Relaxed structures: Ta3V2

In Ta3V2, a fraction x of the Ta atoms was replaced by Nb. Every composition used one cell of 10 atoms with 6 of these sites, and the atoms and the lattice relaxed.

Ta3V2 (Fmmm), relaxed in PBEsol (our DFT code):
{"group": "Fmmm", "cell": {"a": 4.461, "b": 4.463, "c": 15.892}, "sites": [["Ta", "4a", 0, 0, 0], ["Ta", "8i", 0, 0, 0.1946], ["V", "8i", 0, 0, 0.4015]]}

Ta3V2 (Fmmm), relaxed in N12 (VASP):
{"group": "Fmmm", "cell": {"a": 4.467, "b": 4.468, "c": 15.881}, "sites": [["Ta", "4a", 0, 0, 0], ["Ta", "8i", 0, 0, 0.1944], ["V", "8i", 0, 0, 0.4012]]}

Ta3V2 (Fmmm), relaxed in r2SCAN (our DFT code):
{"group": "Fmmm", "cell": {"a": 4.498, "b": 4.501, "c": 15.99}, "sites": [["Ta", "4a", 0, 0, 0], ["Ta", "8i", 0, 0, 0.1944], ["V", "8i", 0, 0, 0.4014]]}

Ta3V2 (Fmmm), relaxed in HSE06 (our DFT code):
{"group": "Fmmm", "cell": {"a": 4.49, "b": 4.491, "c": 16.023}, "sites": [["Ta", "4a", 0, 0, 0], ["Ta", "8i", 0, 0, 0.1929], ["V", "8i", 0, 0, 0.4012]]}

Ta3V2 (Fmmm), relaxed in HSE12 (our DFT code):
{"group": "Fmmm", "cell": {"a": 4.494, "b": 4.495, "c": 15.995}, "sites": [["Ta", "4a", 0, 0, 0], ["Ta", "8i", 0, 0, 0.1923], ["V", "8i", 0, 0, 0.4012]]}

Ta3V2 (Fmmm), relaxed in LDA (SIESTA):
{"group": "Fmmm", "cell": {"a": 4.412, "b": 4.417, "c": 15.768}, "sites": [["Ta", "4a", 0, 0, 0], ["Ta", "8i", 0, 0, 0.1948], ["V", "8i", 0, 0, 0.4014]]}

Ta2NbV2 (Amm2), relaxed in r2SCAN (our DFT code):
{"group": "Amm2", "cell": {"a": 4.497, "b": 4.498, "c": 16.01}, "sites": [["Nb", "2a", 0, 0, 0.9993], ["Nb", "2b", 0.5, 0, 0.3063], ["Ta", "2a", 0, 0, 0.1953], ["Ta", "2a", 0, 0, 0.8048], ["Ta", "2b", 0.5, 0, 0.5009], ["Ta", "2b", 0.5, 0, 0.6937], ["V", "2a", 0, 0, 0.4014], ["V", "2a", 0, 0, 0.5991], ["V", "2b", 0.5, 0, 0.098], ["V", "2b", 0.5, 0, 0.9013]]}

Ta2NbV2 (Amm2), relaxed in HSE12 (our DFT code) (doubtful: it relaxed to a cell whose proportions differ from the given one's by over 8%):
{"group": "Amm2", "cell": {"a": 4.227, "b": 4.691, "c": 16.293}, "sites": [["Nb", "2a", 0, 0, 0.9993], ["Nb", "2b", 0.5, 0, 0.3081], ["Ta", "2a", 0, 0, 0.1945], ["Ta", "2a", 0, 0, 0.8064], ["Ta", "2b", 0.5, 0, 0.5008], ["Ta", "2b", 0.5, 0, 0.6916], ["V", "2a", 0, 0, 0.3994], ["V", "2a", 0, 0, 0.5999], ["V", "2b", 0.5, 0, 0.0964], ["V", "2b", 0.5, 0, 0.9037]]}

TaNb2V2 (Cmcm), relaxed in N12 (VASP) (doubtful: it relaxed to a cell whose proportions differ from the given one's by over 8%):
{"group": "Cmcm", "cell": {"a": 4.248, "b": 16.035, "c": 4.662}, "sites": [["Nb", "4c", 0, 0.2491, 0.75], ["Nb", "4c", 0, 0.4444, 0.75], ["Ta", "4c", 0, 0.0551, 0.75], ["V", "4c", 0, 0.1506, 0.25], ["V", "4c", 0, 0.3479, 0.25]]}

TaNb2V2 (Cmcm), relaxed in r2SCAN (our DFT code):
{"group": "Cmcm", "cell": {"a": 4.429, "b": 16.065, "c": 4.552}, "sites": [["Nb", "4c", 0, 0.2484, 0.75], ["Nb", "4c", 0, 0.4443, 0.75], ["Ta", "4c", 0, 0.0552, 0.75], ["V", "4c", 0, 0.1503, 0.25], ["V", "4c", 0, 0.3478, 0.25]]}

TaNb2V2 (Cmcm), relaxed in HSE06 (our DFT code) (doubtful: it relaxed to a cell whose proportions differ from the given one's by over 8%):
{"group": "Cmcm", "cell": {"a": 4.243, "b": 16.208, "c": 4.677}, "sites": [["Nb", "4c", 0, 0.0569, 0.75], ["Nb", "4c", 0, 0.2517, 0.75], ["Ta", "4c", 0, 0.4438, 0.75], ["V", "4c", 0, 0.1526, 0.25], ["V", "4c", 0, 0.3498, 0.25]]}

TaNb2V2 (Cmcm), relaxed in HSE12 (our DFT code) (doubtful: it relaxed to a cell whose proportions differ from the given one's by over 8%):
{"group": "Cmcm", "cell": {"a": 4.207, "b": 16.244, "c": 4.708}, "sites": [["Nb", "4c", 0, 0.2481, 0.75], ["Nb", "4c", 0, 0.4429, 0.75], ["Ta", "4c", 0, 0.0564, 0.75], ["V", "4c", 0, 0.1505, 0.25], ["V", "4c", 0, 0.3473, 0.25]]}

TaNb2V2 (Cmcm), relaxed in LDA (SIESTA):
{"group": "Cmcm", "cell": {"a": 4.39, "b": 15.803, "c": 4.45}, "sites": [["Nb", "4c", 0, 0.2488, 0.75], ["Nb", "4c", 0, 0.4451, 0.75], ["Ta", "4c", 0, 0.0548, 0.75], ["V", "4c", 0, 0.1503, 0.25], ["V", "4c", 0, 0.3482, 0.25]]}

TaNb5V4 (Amm2), relaxed in r2SCAN (our DFT code):
{"group": "Amm2", "cell": {"a": 4.644, "b": 4.321, "c": 16.125}, "sites": [["Nb", "2a", 0, 0, 0.1947], ["Nb", "2a", 0, 0, 0.805], ["Nb", "2a", 0, 0, 0.9993], ["Nb", "2b", 0.5, 0, 0.3057], ["Nb", "2b", 0.5, 0, 0.5009], ["Ta", "2b", 0.5, 0, 0.6947], ["V", "2a", 0, 0, 0.4018], ["V", "2a", 0, 0, 0.5993], ["V", "2b", 0.5, 0, 0.0983], ["V", "2b", 0.5, 0, 0.9004]]}

TaNb5V4 (Amm2), relaxed in HSE12 (our DFT code) (doubtful: it relaxed to a cell whose proportions differ from the given one's by over 8%):
{"group": "Amm2", "cell": {"a": 4.718, "b": 4.188, "c": 16.244}, "sites": [["Nb", "2a", 0, 0, 0.0011], ["Nb", "2a", 0, 0, 0.1935], ["Nb", "2a", 0, 0, 0.8062], ["Nb", "2b", 0.5, 0, 0.4993], ["Nb", "2b", 0.5, 0, 0.6927], ["Ta", "2b", 0.5, 0, 0.3064], ["V", "2a", 0, 0, 0.4009], ["V", "2a", 0, 0, 0.5984], ["V", "2b", 0.5, 0, 0.0993], ["V", "2b", 0.5, 0, 0.9022]]}

Nb3V2 (Fmmm), relaxed in PBEsol (our DFT code):
{"group": "Fmmm", "cell": {"a": 4.442, "b": 4.45, "c": 15.911}, "sites": [["Nb", "4a", 0, 0, 0], ["Nb", "8i", 0, 0, 0.1952], ["V", "8i", 0, 0, 0.401]]}
